Crystal record: Rb5Fe2NiO6 (I-42d)

The starting structure is that of Rb5Fe3O6 (I-42d), with the Fe on one of its sites replaced by Ni.

Method
VASP relaxed the atoms and the lattice in PBE+U, with PBE PAW potentials (O, Fe_pv, Ni_pv, Rb_sv), a 520 eV cutoff, Gaussian smearing of 0.05 eV, U = 5.3 eV on Fe d, U = 6.2 eV on Ni d and 4×4×4 k-points along the computed cell's own vectors. r2SCAN was run once at that geometry, with no U, from the same starting spins. The spins are collinear and spin–orbit coupling is left out, so no moment has an orbital part. An atom's moment is the part within a sphere round it, so the atoms' moments needn't add up to the cell's. In a test, such moments on V to Ni lay typically 0.2 to 0.4 μB from measured ordered moments. In a test, a search of spin orders like the one below ended with antiparallel spins for three in four known antiferromagnets, and with parallel ones for seven in eight ferromagnets.

Computing times, on virtual CPUs of a shared server
Method | k-points | Work | Runs | Total CPU time
PBE+U (VASP) | 4×4×4 | 1 cell of 28 atoms, relaxed | 26 | 45 h
r2SCAN (VASP) | 4×4×4 | 1 cell of 28 atoms, fixed geometry | 1 | 2.8 h
A total includes any relaxation, mostly from another method's geometry, and further runs for band edges, spin states, other properties or references, whose cells and meshes can differ.

The PBE+U formation energy is against the pure elements, each relaxed by the same method but with no U on Fe or Ni. It includes the fitted corrections of Wang et al. (2021) that the Materials Project uses: −0.687 eV for each O, −2.256 eV for each Fe and −2.541 eV for each Ni. In a test on known compounds, such values lay typically 0.05 eV per atom from measured enthalpies, and over 0.18 in one case of ten. It doesn't show whether the crystal is stable against other compounds.

Results
Property | Method and value
Net spin moment of the 28-atom cell | PBE+U gives 10.00 μB, r2SCAN gives 10.01 μB
Formation energy | PBE+U gives −1.410 eV/atom
Volume | PBE+U gives 20.41 Å³ per atom

In PBE+U the state given has antiparallel spins that don't cancel, and a gap at the computed k-points. Its spins started with sizes of 5 μB on Fe and 1 μB on Ni. The crystal was first relaxed from a start with parallel spins, and two other patterns of signs were then tried at that geometry. The lower lay 169 meV per atom of Fe or Ni below the first state, so it was relaxed in its turn and is the one given. The first had parallel spins, with a net moment of 22.00 μB for this cell. An order that wasn't tried may lie lower. The relaxation kept the symmetry of the atoms and their starting spins. Any distortions of under 0.02 Å were then averaged out.

Structure
The crystal is tetragonal (I-42d). Its 28-atom cell in extended XYZ format, in Å:
28
Lattice="-4.3617 4.3617 7.5081 4.3617 -4.3617 7.5081 4.3617 4.3617 -7.5081" pbc="T T T"
O 2.992 -0.679 2.663
O 2.992 5.041 1.091
O 5.732 0.679 2.663
O 1.37 -0.679 8.599
O 5.041 -1.37 4.845
O 0.679 1.37 6.417
O 3.683 1.37 4.845
O 3.683 2.992 -1.091
O 0.267 6.543 1.877
O -0.267 2.181 1.877
O -2.181 4.629 5.631
O 2.181 4.095 5.631
Fe 2.132 6.543 1.877
Fe 2.23 -2.181 9.385
Fe 2.181 2.132 -1.877
Fe 2.181 2.23 5.631
Ni 0 0 7.508
Ni 4.362 0 3.754
Rb 0 0 0
Rb 0 4.362 3.754
Rb 0 0 3.667
Rb 0 4.362 0.087
Rb 0 0 11.349
Rb 0 4.362 7.421
Rb 1.844 2.181 9.385
Rb 2.518 2.181 1.877
Rb 2.181 6.205 -1.877
Rb 2.181 -1.844 5.631

Spin moments in μB, in the same order of atoms:
PBE+U: −0.09 −0.09 −0.09 −0.09 −0.09 −0.09 −0.09 −0.09 0.06 0.06 0.06 0.06 3.58 3.58 3.58 3.58 −1.97 −1.97 0.00 0.00 0.00 0.00 0.00 0.00 0.00 0.00 0.00 0.00
r2SCAN: −0.05 −0.05 −0.05 −0.05 −0.05 −0.05 −0.05 −0.05 0.15 0.15 0.15 0.15 3.33 3.33 3.33 3.33 −1.72 −1.72 −0.01 −0.01 −0.01 −0.01 −0.01 −0.01 0.00 0.00 0.00 0.00